Relaxed structures: Hf3Se4Te2

Sheets with different numbers of layers were taken from layered Hf3Se4Te2, stacked as in the bulk. Each sheet stands free in vacuum, and its atoms and in-plane lattice relaxed.

A sheet of Hf3Se4Te2 (C2/m), 1 layer, relaxed in HSE06+D3 (VASP):
9
Lattice="3.8279 0 0 -1.914 9.9038 0 0 0 16.5946" pbc="T T F"
Te 0 4.428 6.504
Se 1.914 1.051 6.753
Se 1.914 7.717 6.79
Hf 0 0 8.297
Hf 1.914 3.224 8.285
Hf 0 6.679 8.31
Se 0 2.187 9.805
Se 0 8.853 9.841
Te 1.914 5.476 10.091

A sheet of Hf3Se4Te2 (C2/m), 1 layer, relaxed in rVV10 (our DFT code):
9
Lattice="3.8744 0 0 -1.9372 10.0522 0 0 0 16.5946" pbc="T T F"
Te 0 4.498 6.473
Se 1.937 1.068 6.722
Se 1.937 7.833 6.759
Hf 0 0 8.297
Hf 1.937 3.27 8.287
Hf 0 6.782 8.308
Se 0 2.219 9.836
Se 0 8.984 9.873
Te 1.937 5.554 10.121

A sheet of Hf3Se4Te2 (C2/m), 1 layer, relaxed in r2SCAN+D3(BJ) (our DFT code):
9
Lattice="3.8405 0 0 -1.9203 9.9609 0 0 0 16.5946" pbc="T T F"
Te 0 4.454 6.504
Se 1.92 1.057 6.753
Se 1.92 7.764 6.789
Hf 0 0 8.297
Hf 1.92 3.241 8.286
Hf 0 6.72 8.308
Se 0 2.196 9.805
Se 0 8.904 9.841
Te 1.92 5.506 10.091

A sheet of Hf3Se4Te2 (C2/m), 2 layers, relaxed in HSE06+D3 (VASP):
18
Lattice="3.8243 0 0 -1.9122 9.8915 0 0 0 23.0643" pbc="T T F"
Te 0 4.431 6.441
Se 1.912 1.063 6.694
Se 1.912 7.727 6.722
Hf 0 0.015 8.24
Hf 1.912 3.232 8.227
Hf 0 6.686 8.24
Se 0 2.198 9.753
Se 0 8.854 9.779
Te 1.912 5.485 10.016
Te 1.912 7.872 13.048
Se 1.912 1.267 13.311
Se 0 4.503 13.286
Hf 0 0.233 14.837
Hf 1.912 3.45 14.825
Hf 0 6.671 14.824
Se 1.912 5.63 16.343
Se 0 2.402 16.371
Te 0 8.926 16.624

A sheet of Hf3Se4Te2 (C2/m), 2 layers, relaxed in rVV10 (our DFT code):
18
Lattice="3.8717 0 0 -1.9359 10.0497 0 0 0 23.0643" pbc="T T F"
Te 0 4.507 6.463
Se 1.936 1.091 6.72
Se 1.936 7.87 6.737
Hf 0 0.026 8.3
Hf 1.936 3.285 8.288
Hf 0 6.805 8.276
Se 0 2.24 9.855
Se 0 9 9.866
Te 1.936 5.58 10.086
Te 1.936 7.991 12.978
Se 1.936 1.281 13.209
Se 0 4.57 13.198
Hf 0 0.235 14.776
Hf 1.936 3.495 14.764
Hf 0 6.766 14.788
Se 0 2.43 16.344
Se 1.936 5.701 16.328
Te 0 9.064 16.601

A sheet of Hf3Se4Te2 (C2/m), 2 layers, relaxed in r2SCAN+D3(BJ) (our DFT code):
18
Lattice="3.8359 0 0 -1.918 9.9509 0 0 0 23.0643" pbc="T T F"
Te 0 4.461 6.486
Se 1.918 1.077 6.743
Se 1.918 7.789 6.763
Hf 0 0.023 8.291
Hf 1.918 3.254 8.277
Hf 0 6.735 8.275
Se 0 2.216 9.809
Se 0 8.911 9.826
Te 1.918 5.525 10.051
Te 1.918 7.912 13.013
Se 0 4.526 13.238
Se 1.918 1.271 13.255
Hf 0 0.232 14.788
Hf 1.918 3.463 14.774
Hf 0 6.702 14.789
Se 0 2.409 16.321
Se 1.918 5.648 16.301
Te 0 8.976 16.578
